Relaxed structures: Ir3RhAl4

Films of Ir3RhAl4 with (100) faces were cut to different thicknesses. Each has the bulk's composition, and bare surfaces. Indices refer to the conventional cell of the ordered crystal (I4/mmm). On the cubic axes of the simpler crystal in which Rh and Ir aren't told apart, (100) is of the type {110}. The in-plane lattice was held at the bulk's, and all atoms relaxed.

The (100) surface of Ir3RhAl4 (I4/mmm), 4.2 Å film, relaxed in r2SCAN:
16
Lattice="4.2283 0 0 0 11.9565 0 0 0 15.112" pbc="T T F"
Al 0 1.477 6.528
Ir 2.114 2.974 6.536
Al 0 4.447 6.466
Rh 2.114 5.978 6.47
Al 0 7.51 6.466
Ir 2.114 8.982 6.536
Al 0 10.479 6.528
Ir 2.114 0 6.609
Ir 0 5.978 8.503
Rh 0 0 8.642
Al 2.114 1.532 8.646
Ir 0 3.004 8.576
Al 2.114 4.501 8.584
Al 2.114 7.455 8.584
Ir 0 8.952 8.576
Al 2.114 10.425 8.646

The (100) surface of Ir3RhAl4 (I4/mmm), 4.2 Å film, relaxed in PBEsol:
16
Lattice="4.2225 0 0 0 11.9366 0 0 0 15.112" pbc="T T F"
Al 0 4.446 6.441
Al 0 7.491 6.441
Al 0 1.476 6.495
Rh 2.111 5.968 6.495
Al 0 10.461 6.495
Ir 2.111 0 6.616
Ir 2.111 2.968 6.554
Ir 2.111 8.969 6.554
Ir 0 5.968 8.496
Rh 0 0 8.617
Ir 0 3.001 8.558
Al 2.111 4.493 8.617
Al 2.111 7.444 8.617
Ir 0 8.936 8.558
Al 2.111 1.523 8.671
Al 2.111 10.414 8.671

The (100) surface of Ir3RhAl4 (I4/mmm), 6.3 Å film, relaxed in r2SCAN:
24
Lattice="4.2283 0 0 0 11.9565 0 0 0 17.224" pbc="T T F"
Al 0 1.48 6.417
Al 0 10.476 6.417
Al 0 4.448 6.463
Al 0 7.509 6.463
Ir 2.114 0 6.577
Ir 2.114 2.966 6.593
Rh 2.114 5.978 6.583
Ir 2.114 8.99 6.593
Rh 0 0 8.612
Al 2.114 1.472 8.612
Ir 0 2.969 8.612
Al 2.114 4.481 8.612
Ir 0 5.978 8.612
Al 2.114 7.475 8.612
Ir 0 8.987 8.612
Al 2.114 10.485 8.612
Ir 2.114 0 10.647
Ir 2.114 2.966 10.631
Rh 2.114 5.978 10.641
Ir 2.114 8.99 10.631
Al 0 1.48 10.807
Al 0 4.448 10.762
Al 0 7.509 10.762
Al 0 10.476 10.807

The (100) surface of Ir3RhAl4 (I4/mmm), 6.3 Å film, relaxed in PBEsol:
24
Lattice="4.2225 0 0 0 11.9366 0 0 0 17.224" pbc="T T F"
Al 0 1.48 6.411
Al 0 10.457 6.411
Al 0 4.446 6.453
Al 0 7.491 6.453
Ir 2.111 0 6.581
Ir 2.111 2.962 6.598
Rh 2.111 5.968 6.59
Ir 2.111 8.975 6.598
Rh 0 0 8.612
Al 2.111 1.469 8.612
Ir 0 2.967 8.612
Al 2.111 4.476 8.612
Ir 0 5.968 8.612
Al 2.111 7.461 8.612
Ir 0 8.97 8.612
Al 2.111 10.468 8.612
Ir 2.111 0 10.643
Ir 2.111 2.962 10.626
Rh 2.111 5.968 10.634
Ir 2.111 8.975 10.626
Al 0 1.48 10.813
Al 0 4.446 10.771
Al 0 7.491 10.771
Al 0 10.457 10.813

The (100) surface of Ir3RhAl4 (I4/mmm), 8.4 Å film, relaxed in r2SCAN:
32
Lattice="4.2283 0 0 0 11.9565 0 0 0 19.3361" pbc="T T F"
Al 0 1.459 6.404
Al 0 4.421 6.424
Al 0 7.535 6.424
Al 0 10.498 6.404
Rh 2.114 5.978 6.547
Ir 2.114 0 6.618
Ir 2.114 2.945 6.598
Ir 2.114 9.012 6.598
Al 2.114 1.474 8.626
Al 2.114 4.486 8.56
Ir 0 5.978 8.587
Al 2.114 7.471 8.56
Al 2.114 10.482 8.626
Rh 0 0 8.699
Ir 0 2.972 8.657
Ir 0 8.984 8.657
Rh 2.114 5.978 10.637
Ir 2.114 0 10.749
Ir 2.114 3.006 10.679
Al 0 4.504 10.71
Al 0 7.452 10.71
Ir 2.114 8.95 10.679
Al 0 1.493 10.776
Al 0 10.464 10.776
Ir 0 3.034 12.738
Ir 0 5.978 12.719
Ir 0 8.923 12.738
Rh 0 0 12.79
Al 2.114 1.557 12.912
Al 2.114 4.519 12.932
Al 2.114 7.437 12.932
Al 2.114 10.4 12.912

The (100) surface of Ir3RhAl4 (I4/mmm), 8.4 Å film, relaxed in PBEsol:
32
Lattice="4.2225 0 0 0 11.9366 0 0 0 19.3361" pbc="T T F"
Al 0 1.461 6.396
Al 0 4.423 6.414
Al 0 7.514 6.414
Al 0 10.475 6.396
Ir 2.111 0 6.618
Ir 2.111 2.942 6.605
Rh 2.111 5.968 6.564
Ir 2.111 8.994 6.605
Al 2.111 1.471 8.63
Al 2.111 4.479 8.572
Ir 0 5.968 8.592
Al 2.111 7.458 8.572
Al 2.111 10.465 8.63
Rh 0 0 8.69
Ir 0 2.969 8.654
Ir 0 8.967 8.654
Rh 2.111 5.968 10.646
Ir 2.111 0 10.744
Ir 2.111 2.999 10.682
Al 0 4.497 10.706
Al 0 7.44 10.706
Ir 2.111 8.937 10.682
Al 0 1.49 10.764
Al 0 10.447 10.764
Ir 0 3.026 12.731
Ir 0 5.968 12.718
Ir 0 8.911 12.731
Rh 0 0 12.772
Al 2.111 1.546 12.922
Al 2.111 4.507 12.94
Al 2.111 7.429 12.94
Al 2.111 10.391 12.922

The (100) surface of Ir3RhAl4 (I4/mmm), 10.6 Å film, relaxed in r2SCAN:
40
Lattice="4.2283 0 0 0 11.9565 0 0 0 21.4481" pbc="T T F"
Al 0 1.471 6.372
Al 0 4.435 6.419
Al 0 7.521 6.419
Al 0 10.485 6.372
Ir 2.114 0 6.594
Ir 2.114 2.959 6.6
Rh 2.114 5.978 6.582
Ir 2.114 8.997 6.6
Al 2.114 1.48 8.595
Al 2.114 4.485 8.579
Ir 0 5.978 8.633
Al 2.114 7.471 8.579
Al 2.114 10.476 8.595
Rh 0 0 8.661
Ir 0 2.982 8.662
Ir 0 8.974 8.662
Ir 2.114 0 10.724
Al 0 1.485 10.724
Ir 2.114 2.996 10.724
Al 0 4.494 10.724
Rh 2.114 5.978 10.724
Al 0 7.463 10.724
Ir 2.114 8.961 10.724
Al 0 10.472 10.724
Rh 0 0 12.787
Ir 0 2.982 12.786
Ir 0 5.978 12.815
Ir 0 8.974 12.786
Al 2.114 1.48 12.853
Al 2.114 4.485 12.869
Al 2.114 7.471 12.869
Al 2.114 10.476 12.853
Ir 2.114 2.959 14.848
Ir 2.114 8.997 14.848
Ir 2.114 0 14.854
Rh 2.114 5.978 14.866
Al 0 4.435 15.029
Al 0 7.521 15.029
Al 0 1.471 15.076
Al 0 10.485 15.076

The (100) surface of Ir3RhAl4 (I4/mmm), 10.6 Å film, relaxed in PBEsol:
40
Lattice="4.2225 0 0 0 11.9366 0 0 0 21.4481" pbc="T T F"
Al 0 1.472 6.371
Al 0 4.436 6.412
Al 0 7.501 6.412
Al 0 10.465 6.371
Ir 2.111 0 6.6
Ir 2.111 2.956 6.609
Rh 2.111 5.968 6.594
Ir 2.111 8.981 6.609
Al 2.111 1.478 8.601
Al 2.111 4.479 8.587
Ir 0 5.968 8.636
Al 2.111 7.458 8.587
Al 2.111 10.459 8.601
Rh 0 0 8.661
Ir 0 2.978 8.663
Ir 0 8.958 8.663
Ir 2.111 0 10.724
Al 0 1.482 10.724
Ir 2.111 2.99 10.724
Al 0 4.487 10.724
Rh 2.111 5.968 10.724
Al 0 7.449 10.724
Ir 2.111 8.947 10.724
Al 0 10.454 10.724
Rh 0 0 12.787
Al 2.111 1.478 12.847
Ir 0 2.978 12.785
Ir 0 5.968 12.812
Ir 0 8.958 12.785
Al 2.111 10.459 12.847
Al 2.111 4.479 12.861
Al 2.111 7.458 12.861
Ir 2.111 0 14.848
Ir 2.111 2.956 14.839
Ir 2.111 8.981 14.839
Rh 2.111 5.968 14.854
Al 0 4.436 15.036
Al 0 7.501 15.036
Al 0 1.472 15.077
Al 0 10.465 15.077
